Relaxed structures: TaWMo

One point defect at a time was put into TaWMo: Mo vacancy; Mo-on-Ta antisite. The perfect cell has 27 atoms. Its lattice was held, and the atoms relaxed.

A neutral Mo vacancy in TaWMo (P3m1), 27-atom cell, relaxed in PBE (VASP):
{"group": "R3m", "cell": {"a": 13.614, "c": 8.394}, "sites": [["Mo", "3a", 0, 0, 0.3345], ["Mo", "3a", 0, 0, 0.6694], ["Mo", "18c", 0.0007, 0.3325, 0.9974], ["Ta", "9b", 0.2104, 0.1052, 0.1025], ["Ta", "9b", 0.2207, 0.1104, 0.4407], ["Ta", "9b", 0.2209, 0.1104, 0.7734], ["W", "9b", 0.1087, 0.5543, 0.5622], ["W", "9b", 0.1089, 0.5544, 0.2299], ["W", "9b", 0.1092, 0.5546, 0.8959]]}

A neutral Mo-on-Ta antisite in TaWMo (P3m1), 27-atom cell, relaxed in PBE (VASP):
{"group": "R3m", "cell": {"a": 13.614, "c": 8.394}, "sites": [["Mo", "3a", 0, 0, 0.9986], ["Mo", "9b", 0.1105, 0.2209, 0.8876], ["Mo", "9b", 0.1109, 0.2219, 0.5538], ["Mo", "9b", 0.111, 0.5555, 0.8866], ["Ta", "3a", 0, 0, 0.3277], ["Ta", "3a", 0, 0, 0.6681], ["Ta", "18c", 0, 0.3332, 0.9973], ["W", "9b", 0.2202, 0.1101, 0.1146], ["W", "9b", 0.2217, 0.1109, 0.4488], ["W", "9b", 0.2222, 0.4443, 0.449]]}
